Crystal record: KBS2 (R3m)

KBS2 was built from LiBSe2 (R3m; itself made from ZnTe by substitution) by replacing Se by S, then replacing Li by K.

PBE: plane-wave DFT (Quantum ESPRESSO), gave the structure
HSE06@PBE: hybrid DFT (GPAW), at the PBE geometry
PET-OMat-S: machine-learned potential, relaxed for itself
PBEsol: plane-wave DFT (VASP), relaxed for itself

Computing times, on virtual CPUs of a shared server
Method | k-points | One run
PBE (Quantum ESPRESSO) | 9×9×9 | 2.7 min on 1 CPU
PBEsol (VASP) | 9×9×9 | not given
HSE06@PBE (GPAW) | 5×5×5 | not given
PET-OMat-S | n/a | under 1 s on 1 CPU
One run is the wall time to compute the 4-atom cell from scratch, at fixed geometry with those k-points, plus any analysis of its bands, orbitals and charges, which differs between methods.

A machine-learned potential finds that this structure, once disturbed, distorts and gains at least 549 meV per atom. The formation energy's elemental references include the S8 molecule.

Property | Method and value
Band gap (eV) | PBE gives 0.35, HSE06@PBE gives 1.22, PBEsol gives 0.32
Formation energy (eV/atom) | PBE gives −0.234, PET-OMat-S gives −0.228
Volume per atom (Å³) | PBE gives 20.41, PET-OMat-S gives 20.43, PBEsol gives 19.45
Harmonic-mean electron mass (m_e) | PBE gives 0.195

In PBE the gap is nearly direct; the valence edge is mainly S p.

At 0 K, PET-OMat-S finds it unstable, with imaginary vibration at the zone centre (down to 74i cm⁻¹).

{"space_group": "R3m (No. 160, hexagonal axes)", "abc_angstrom": [3.486, 3.486, 23.273], "angles": [90, 90, 120], "sites": [["K", "3a", 0, 0, 0.2582], ["B", "3a", 0, 0, 0.7624], ["S", "3a", 0, 0, 0.8371], ["S", "3a", 0, 0, 0.3923]]}

B has 4 S at 1.74 to 2.19 Å.